Relaxed structures: Ta2Mo2S5Se3

One point defect at a time was put into Ta2Mo2S5Se3: Se vacancy (site 2 of 3); S-on-Se antisite (site 2 of 3). The perfect cell has 48 atoms. Its lattice was held, and the atoms relaxed.

Ta2Mo2S5Se3 (P3m1), relaxed in r2SCAN+D3(BJ):
{"group": "P3m1", "cell": {"a": 3.296, "c": 25.052}, "sites": [["Mo", "1b", "1/3", "2/3", 0.1272], ["Mo", "1b", "1/3", "2/3", 0.6317], ["S", "1b", "1/3", "2/3", 0.3073], ["S", "1b", "1/3", "2/3", 0.8124], ["S", "1b", "1/3", "2/3", 0.9369], ["S", "1c", "2/3", "1/3", 0.1869], ["S", "1c", "2/3", "1/3", 0.6914], ["Se", "1b", "1/3", "2/3", 0.4376], ["Se", "1c", "2/3", "1/3", 0.0605], ["Se", "1c", "2/3", "1/3", 0.565], ["Ta", "1c", "2/3", "1/3", 0.3685], ["Ta", "1c", "2/3", "1/3", 0.8746]]}

Ta2Mo2S5Se3 (P3m1), relaxed in rVV10:
{"group": "P3m1", "cell": {"a": 3.343, "c": 25.225}, "sites": [["Mo", "1b", "1/3", "2/3", 0.1271], ["Mo", "1b", "1/3", "2/3", 0.6322], ["S", "1b", "1/3", "2/3", 0.3066], ["S", "1b", "1/3", "2/3", 0.812], ["S", "1b", "1/3", "2/3", 0.9374], ["S", "1c", "2/3", "1/3", 0.1872], ["S", "1c", "2/3", "1/3", 0.6924], ["Se", "1b", "1/3", "2/3", 0.4382], ["Se", "1c", "2/3", "1/3", 0.0595], ["Se", "1c", "2/3", "1/3", 0.5646], ["Ta", "1c", "2/3", "1/3", 0.3681], ["Ta", "1c", "2/3", "1/3", 0.8746]]}

A neutral Se vacancy (site 2 of 3) in Ta2Mo2S5Se3 (P3m1), 48-atom cell, relaxed in r2SCAN+D3(BJ) (doubtful: the cells may differ in a second way, such as a distortion that only some of them made, so their differences needn't come from the stated change):
{"group": "P3m1", "cell": {"a": 6.592, "c": 25.052}, "sites": [["Mo", "1c", "2/3", "1/3", 0.3681], ["Mo", "1c", "2/3", "1/3", 0.8731], ["Mo", "3d", 0.1666, 0.3333, 0.368], ["Mo", "3d", 0.1691, 0.3381, 0.8737], ["S", "1b", "1/3", "2/3", 0.3083], ["S", "1b", "1/3", "2/3", 0.8149], ["S", "1c", "2/3", "1/3", 0.0639], ["S", "1c", "2/3", "1/3", 0.185], ["S", "1c", "2/3", "1/3", 0.6935], ["S", "3d", 0.1663, 0.3326, 0.6928], ["S", "3d", 0.1679, 0.3359, 0.0618], ["S", "3d", 0.168, 0.336, 0.1872], ["S", "3d", 0.3262, 0.1631, 0.8139], ["S", "3d", 0.3334, 0.1667, 0.3083], ["Se", "1b", "1/3", "2/3", 0.4347], ["Se", "1c", "2/3", "1/3", 0.5622], ["Se", "3d", 0.1665, 0.3331, 0.5628], ["Se", "3d", 0.3333, 0.1666, 0.4347], ["Se", "3d", 0.3359, 0.168, 0.9401], ["Ta", "1b", "1/3", "2/3", 0.1246], ["Ta", "1b", "1/3", "2/3", 0.6318], ["Ta", "3d", 0.3231, 0.1615, 0.1246], ["Ta", "3d", 0.336, 0.168, 0.6318]]}

A neutral Se vacancy (site 2 of 3) in Ta2Mo2S5Se3 (P3m1), 48-atom cell, relaxed in rVV10 (doubtful: the cells may differ in a second way, such as a distortion that only some of them made, so their differences needn't come from the stated change):
{"group": "P3m1", "cell": {"a": 6.686, "c": 25.225}, "sites": [["Mo", "1b", "1/3", "2/3", 0.3676], ["Mo", "1b", "1/3", "2/3", 0.8732], ["Mo", "3d", 0.3283, 0.1642, 0.8738], ["Mo", "3d", 0.3334, 0.1667, 0.3676], ["S", "1a", 0, 0, 0.3074], ["S", "1a", 0, 0, 0.8145], ["S", "1b", "1/3", "2/3", 0.0626], ["S", "1b", "1/3", "2/3", 0.186], ["S", "1b", "1/3", "2/3", 0.694], ["S", "3d", 0.0001, 0.5, 0.3074], ["S", "3d", 0.3317, 0.1659, 0.1873], ["S", "3d", 0.332, 0.166, 0.0612], ["S", "3d", 0.3333, 0.1666, 0.6938], ["S", "3d", 0.5035, 0.007, 0.8137], ["Se", "1a", 0, 0, 0.4352], ["Se", "1b", "1/3", "2/3", 0.5621], ["Se", "3d", 0.0024, 0.5012, 0.9411], ["Se", "3d", 0.3335, 0.1667, 0.5622], ["Se", "3d", 0.5, 0, 0.4352], ["Ta", "1a", 0, 0, 0.1243], ["Ta", "1a", 0, 0, 0.6322], ["Ta", "3d", 0.0004, 0.5002, 0.6323], ["Ta", "3d", 0.5031, 0.0062, 0.1245]]}

A neutral S-on-Se antisite (site 2 of 3) in Ta2Mo2S5Se3 (P3m1), 48-atom cell, relaxed in r2SCAN+D3(BJ) (doubtful: the cells may differ in a second way, such as a distortion that only some of them made, so their differences needn't come from the stated change):
{"group": "P3m1", "cell": {"a": 6.592, "c": 25.052}, "sites": [["Mo", "1b", "1/3", "2/3", 0.3682], ["Mo", "1b", "1/3", "2/3", 0.8738], ["Mo", "3d", 0.3299, 0.1649, 0.8739], ["Mo", "3d", 0.3334, 0.1667, 0.3682], ["S", "1a", 0, 0, 0.3084], ["S", "1a", 0, 0, 0.8129], ["S", "1a", 0, 0, 0.9342], ["S", "1b", "1/3", "2/3", 0.0643], ["S", "1b", "1/3", "2/3", 0.1853], ["S", "1b", "1/3", "2/3", 0.693], ["S", "3d", 0.0001, 0.5001, 0.3084], ["S", "3d", 0.3304, 0.1652, 0.0621], ["S", "3d", 0.3305, 0.1653, 0.1876], ["S", "3d", 0.3334, 0.1667, 0.6929], ["S", "3d", 0.5002, 0.0004, 0.8143], ["Se", "1a", 0, 0, 0.4348], ["Se", "1b", "1/3", "2/3", 0.5626], ["Se", "3d", 0.0001, 0.5001, 0.9405], ["Se", "3d", 0.3334, 0.1667, 0.5626], ["Se", "3d", 0.5, 0, 0.4348], ["Ta", "1a", 0, 0, 0.1249], ["Ta", "1a", 0, 0, 0.6318], ["Ta", "3d", 0.0003, 0.5001, 0.6318], ["Ta", "3d", 0.5053, 0.0106, 0.1249]]}

A neutral S-on-Se antisite (site 2 of 3) in Ta2Mo2S5Se3 (P3m1), 48-atom cell, relaxed in rVV10 (doubtful: the cells may differ in a second way, such as a distortion that only some of them made, so their differences needn't come from the stated change):
{"group": "P3m1", "cell": {"a": 6.686, "c": 25.225}, "sites": [["Mo", "1c", "2/3", "1/3", 0.3676], ["Mo", "1c", "2/3", "1/3", 0.8738], ["Mo", "3d", 0.1667, 0.3333, 0.3676], ["Mo", "3d", 0.1685, 0.337, 0.8739], ["S", "1b", "1/3", "2/3", 0.3075], ["S", "1b", "1/3", "2/3", 0.8124], ["S", "1b", "1/3", "2/3", 0.9347], ["S", "1c", "2/3", "1/3", 0.0625], ["S", "1c", "2/3", "1/3", 0.1871], ["S", "1c", "2/3", "1/3", 0.6938], ["S", "3d", 0.1666, 0.3333, 0.6937], ["S", "3d", 0.167, 0.3339, 0.1876], ["S", "3d", 0.167, 0.3341, 0.0619], ["S", "3d", 0.3328, 0.1664, 0.814], ["S", "3d", 0.3334, 0.1667, 0.3075], ["Se", "1b", "1/3", "2/3", 0.4352], ["Se", "1c", "2/3", "1/3", 0.562], ["Se", "3d", 0.1667, 0.3333, 0.562], ["Se", "3d", 0.3333, 0.1667, 0.4353], ["Se", "3d", 0.3333, 0.1667, 0.9415], ["Ta", "1b", "1/3", "2/3", 0.1248], ["Ta", "1b", "1/3", "2/3", 0.6322], ["Ta", "3d", 0.3309, 0.1654, 0.1249], ["Ta", "3d", 0.3334, 0.1667, 0.6322]]}
